Tetragonal Ca2RhNiGe2 from first principles

Ca2RhNiGe2 was built from Ca2RuNiGe2 (P-4m2) by replacing Ru by Rh.

How was it computed?
The geometry is from r2SCAN (our DFT code, 500 eV cutoff) under symmetry constraints. Values from the hybrid HSE06 (our DFT code) follow a separate relaxation.

Computing times, on virtual CPUs of a shared AMD EPYC server
Method | k-points | One run
r2SCAN (our DFT code) | 9×9×6 | 71 s on 1 CPU
r2SCAN+rVV10 (our DFT code) | 9×9×6 | 51 s on 1 CPU
MS-B86bl (VASP) | 9×9×6 | not given
HSE06 (our DFT code) | 7×7×5 | 67 s on 4 CPUs
HISS (our DFT code) | 7×7×5 | 58 s on 4 CPUs
One run is the wall time to compute the 6-atom cell from scratch, at fixed geometry with those k-points, plus any analysis of its bands, orbitals and charges, which differs between methods.

The properties listed below are for a state with no moment on Ni. The plasma energy is the unscreened one, from the bands' slopes on the Fermi surface, which was sampled on a fine grid of its own, and not on the k-mesh. It is not the plasmon's energy, which is shifted by transitions between bands. Among metals that have been measured, Drude fits to optical data mostly come within 10% of such values for simple and noble metals. They are up to about 40% lower for transition metals and their compounds, and lower still for strongly correlated ones. The mean over directions is a root mean square. The resistivity is only the part that phonons cause in a perfect, ordered crystal, by the Boltzmann equation with harmonic phonons and no thermal expansion. In tests, half of 74 compounds measured 1.1 to 2 times r2SCAN's value, or 1.2 to 2.1 times PBEsol's, in part from their defects. A quarter measured more, carbides often several times as much, and a few about a third less than was computed. The mean over directions is the inverse of the mean conductivity, and is near a polycrystal's value. HSE06 tends to make a metal's bands too wide and its moments too large, so a GGA is often nearer to measurement.

Where are the atoms?
Tetragonal, P-4m2 (No. 115), with a = 4.169 Å, c = 6.791 Å
Ca 2g (0, 1/2, 0.323)
Ni 1a (0, 0, 0)
Ge 2g (1/2, 0, 0.195)
Rh 1b (1/2, 1/2, 0)

What does the calculation predict?
Property | r2SCAN | HSE06
Formation energy (eV/atom) | −0.650 | −0.641
Volume per atom (Å³) | 19.67 | 19.80
Resistivity from phonons at 300 K (mean over directions), in μΩ cm | 47.2 | n/a
Drude plasma energy (mean over directions), in eV | 3.79 | n/a

It has no band gap in r2SCAN. It has none in HSE06 or HISS either.

What is known of its stability?
At 0 K, r2SCAN finds no imaginary vibration in a supercell of 108 atoms, though HSE06 finds it unstable against strain.